Relaxed structures: Ti5ZnSb2

Films of Ti5ZnSb2 with (101) faces were cut to different thicknesses. Each has the bulk's composition, and bare surfaces. Indices refer to the conventional cell of the ordered crystal (I4/mcm). The in-plane lattice was held at the bulk's, and all atoms relaxed.

Ti5ZnSb2 (I4/mcm), relaxed in PBEsol:
{"group": "I4/mcm", "cell": {"a": 10.36, "c": 5.1}, "sites": [["Sb", "8h", 0.1643, 0.3357, 0.5], ["Ti", "4b", 0, 0.5, 0.25], ["Ti", "16k", 0.0747, 0.218, 0], ["Zn", "4a", 0, 0, 0.25]]}

The (101) surface of Ti5ZnSb2 (I4/mcm), 4.6 Å film, relaxed in r2SCAN:
16
Lattice="7.8134 -0.0056 0 -0.8499 7.767 0 0 0 16.8919" pbc="T T F"
Sb 4.984 4.779 6.744
Ti 1.192 2.242 6.955
Sb 1.868 7.648 7.167
Zn 6.575 1.215 7.274
Ti 2.258 4.739 7.415
Ti -0.587 6.299 7.427
Ti 3.918 2.378 7.762
Ti 7.117 3.721 8.415
Ti 4.28 7.067 8.477
Ti 0.516 0.648 9.129
Ti 4.17 4.495 9.465
Ti 1.326 6.054 9.477
Zn 5.672 1.806 9.618
Sb 1.716 3.146 9.725
Ti 3.241 0.785 9.937
Sb 6.413 6.01 10.148

The (101) surface of Ti5ZnSb2 (I4/mcm), 4.6 Å film, relaxed in PBEsol:
16
Lattice="7.7566 0 0 -0.8383 7.7111 0 0 0 16.8919" pbc="T T F"
Sb 4.956 4.732 6.768
Ti 1.191 2.254 6.993
Sb 1.861 7.595 7.166
Zn 6.511 1.222 7.256
Ti 2.258 4.725 7.438
Ti -0.576 6.246 7.432
Ti 3.877 2.358 7.788
Ti 7.065 3.697 8.425
Ti 4.257 7.022 8.467
Ti 0.526 0.65 9.104
Ti 4.141 4.473 9.46
Ti 1.307 5.994 9.454
Zn 5.649 1.786 9.636
Sb 1.704 3.124 9.725
Ti 3.213 0.755 9.899
Sb 6.366 5.987 10.124

The (101) surface of Ti5ZnSb2 (I4/mcm), 6.9 Å film, relaxed in r2SCAN:
24
Lattice="7.8134 -0.0056 0 -0.8499 7.767 0 0 0 19.1796" pbc="T T F"
Ti 1.163 2.084 6.762
Sb 4.856 4.913 6.863
Ti 2.103 4.784 7.187
Zn 6.552 1.181 7.309
Ti -0.689 6.536 7.27
Sb 1.855 7.655 7.5
Ti 4.026 2.373 7.616
Ti 7.191 3.781 8.025
Ti 4.265 7.123 8.772
Sb 1.766 3.122 9.272
Ti 0.411 0.692 9.38
Zn 5.729 1.921 9.59
Ti 1.398 5.808 9.59
Ti 4.232 4.268 9.8
Sb 6.502 5.878 9.907
Ti 3.246 1.033 10.407
Ti 7.42 3.575 11.154
Ti 6.363 0.276 11.563
Sb 3.185 6.462 11.679
Zn 4.904 2.659 11.871
Ti 2.347 3.812 11.909
Ti 0.304 6.398 11.993
Sb 0.985 1.381 12.316
Ti 5.535 5.166 12.418

The (101) surface of Ti5ZnSb2 (I4/mcm), 6.9 Å film, relaxed in PBEsol:
24
Lattice="7.7566 0 0 -0.8383 7.7111 0 0 0 19.1796" pbc="T T F"
Ti 1.172 2.086 6.796
Sb 4.81 4.901 6.926
Ti 2.077 4.756 7.219
Zn 6.492 1.161 7.305
Ti -0.649 6.468 7.286
Sb 1.864 7.606 7.525
Ti 3.982 2.369 7.654
Ti 7.136 3.75 8.038
Ti 4.236 7.088 8.821
Sb 1.742 3.101 9.292
Ti 0.395 0.678 9.353
Zn 5.699 1.922 9.59
Ti 1.398 5.774 9.59
Ti 4.197 4.226 9.827
Sb 6.46 5.827 9.887
Ti 3.236 1.026 10.359
Ti 7.36 3.548 11.141
Ti 6.329 0.264 11.526
Sb 3.169 6.435 11.654
Zn 4.856 2.629 11.875
Ti 2.309 3.814 11.894
Ti 0.312 6.339 11.96
Sb 0.999 1.361 12.253
Ti 5.512 5.15 12.383

The (101) surface of Ti5ZnSb2 (I4/mcm), 9.2 Å film, relaxed in r2SCAN:
32
Lattice="7.8134 -0.0056 0 -0.8499 7.767 0 0 0 21.4673" pbc="T T F"
Ti 1.177 2.094 6.805
Sb 4.893 4.854 6.837
Ti 2.138 4.721 7.191
Zn 6.554 1.185 7.303
Ti -0.704 6.495 7.363
Sb 1.872 7.611 7.383
Ti 4.007 2.326 7.578
Ti 7.197 3.77 8.117
Ti 4.321 7.087 8.662
Ti 0.408 0.68 9.327
Sb 1.772 3.141 9.35
Ti 1.33 5.809 9.473
Zn 5.737 1.901 9.603
Ti 4.288 4.198 9.694
Sb 6.459 5.91 10.106
Ti 3.276 1.019 10.249
Ti 7.281 3.518 11.219
Sb 3.249 6.394 11.361
Ti 6.269 0.339 11.774
Zn 4.82 2.637 11.865
Ti 0.564 6.5 11.994
Sb 0.972 1.402 12.117
Ti 2.336 3.863 12.141
Ti 5.386 5.218 12.806
Ti 3.36 0.768 13.35
Ti 6.55 2.212 13.889
Sb 0.022 4.699 14.084
Ti 2.598 5.815 14.105
Zn 4.003 3.352 14.165
Ti -0.244 7.589 14.277
Sb 4.814 7.45 14.63
Ti 1.566 2.449 14.662

The (101) surface of Ti5ZnSb2 (I4/mcm), 9.2 Å film, relaxed in PBEsol:
32
Lattice="7.7566 0 0 -0.8383 7.7111 0 0 0 21.4673" pbc="T T F"
Ti 1.179 2.107 6.86
Sb 4.849 4.838 6.895
Ti 2.118 4.711 7.248
Zn 6.495 1.174 7.306
Ti -0.672 6.437 7.399
Sb 1.869 7.569 7.421
Ti 3.956 2.326 7.628
Ti 7.135 3.746 8.154
Ti 4.284 7.053 8.7
Ti 0.4 0.674 9.32
Sb 1.748 3.129 9.39
Ti 1.323 5.783 9.489
Zn 5.704 1.895 9.609
Ti 4.253 4.166 9.714
Sb 6.407 5.869 10.107
Ti 3.263 1.018 10.239
Ti 7.22 3.495 11.229
Sb 3.239 6.354 11.36
Ti 6.231 0.346 11.753
Zn 4.78 2.618 11.858
Ti 0.566 6.44 11.978
Sb 0.979 1.384 12.077
Ti 2.327 3.838 12.147
Ti 5.361 5.171 12.767
Ti 3.349 0.766 13.314
Ti 6.528 2.186 13.839
Sb 0.02 4.654 14.046
Ti 2.561 5.787 14.069
Zn 3.989 3.339 14.161
Ti -0.229 7.512 14.219
Ti 1.548 2.406 14.608
Sb 4.796 7.386 14.572

The (101) surface of Ti5ZnSb2 (I4/mcm), 11.4 Å film, relaxed in r2SCAN:
40
Lattice="7.8134 -0.0056 0 -0.8499 7.767 0 0 0 23.7551" pbc="T T F"
Ti 1.187 2.094 6.768
Sb 4.912 4.863 6.813
Ti 2.162 4.72 7.181
Zn 6.571 1.18 7.3
Ti -0.682 6.507 7.334
Sb 1.88 7.616 7.362
Ti 4.007 2.34 7.559
Ti 7.222 3.764 8.065
Ti 4.307 7.078 8.66
Sb 1.79 3.126 9.334
Ti 0.418 0.691 9.356
Ti 1.373 5.82 9.461
Zn 5.708 1.89 9.572
Ti 4.299 4.22 9.677
Sb 6.485 5.89 10.038
Ti 3.257 1.008 10.323
Ti 7.299 3.445 11.101
Sb 3.246 6.402 11.416
Ti 6.307 0.351 11.672
Zn 4.832 2.62 11.878
Ti 0.568 6.583 11.878
Ti 2.416 3.842 12.083
Sb 0.949 1.458 12.339
Ti 5.385 5.162 12.655
Ti 3.399 0.881 13.432
Sb 0.091 4.623 13.717
Ti 6.479 2.264 14.078
Zn 4.011 3.413 14.183
Ti -0.277 7.3 14.294
Ti 2.54 5.792 14.399
Sb 4.813 7.418 14.421
Ti 1.506 2.586 15.095
Ti 5.71 5.121 15.69
Ti 4.642 1.77 16.196
Sb 2.303 0.232 16.393
Ti 0.628 5.332 16.421
Zn 3.211 4.194 16.455
Ti 7.207 0.193 16.574
Sb 7.052 2.943 16.942
Ti 3.853 6.707 16.987

The (101) surface of Ti5ZnSb2 (I4/mcm), 11.4 Å film, relaxed in PBEsol:
40
Lattice="7.7566 0 0 -0.8383 7.7111 0 0 0 23.7551" pbc="T T F"
Ti 1.182 2.108 6.837
Sb 4.863 4.855 6.889
Zn 6.504 1.17 7.317
Ti 2.136 4.713 7.252
Ti -0.657 6.455 7.384
Sb 1.872 7.58 7.429
Ti 3.953 2.346 7.611
Ti 7.153 3.744 8.12
Ti 4.267 7.046 8.717
Ti 0.396 0.691 9.371
Sb 1.765 3.114 9.382
Ti 1.359 5.793 9.499
Zn 5.662 1.886 9.588
Ti 4.26 4.193 9.717
Sb 6.428 5.854 10.056
Ti 3.233 1.003 10.33
Ti 7.231 3.428 11.112
Sb 3.229 6.367 11.439
Ti 6.267 0.356 11.664
Zn 4.79 2.596 11.878
Ti 0.566 6.534 11.878
Ti 2.404 3.822 12.091
Sb 0.951 1.452 12.316
Ti 5.353 5.112 12.643
Ti 3.375 0.875 13.425
Sb 0.096 4.577 13.699
Ti 6.435 2.242 14.038
Zn 3.99 3.386 14.167
Ti -0.255 7.241 14.256
Ti 2.533 5.733 14.384
Sb 4.794 7.356 14.373
Ti 1.514 2.557 15.038
Ti 5.676 5.069 15.635
Ti 4.632 1.737 16.144
Sb 2.304 0.234 16.326
Zn 3.187 4.146 16.438
Ti 0.621 5.309 16.371
Ti 7.181 0.186 16.503
Sb 7.028 2.913 16.866
Ti 3.857 6.667 16.918
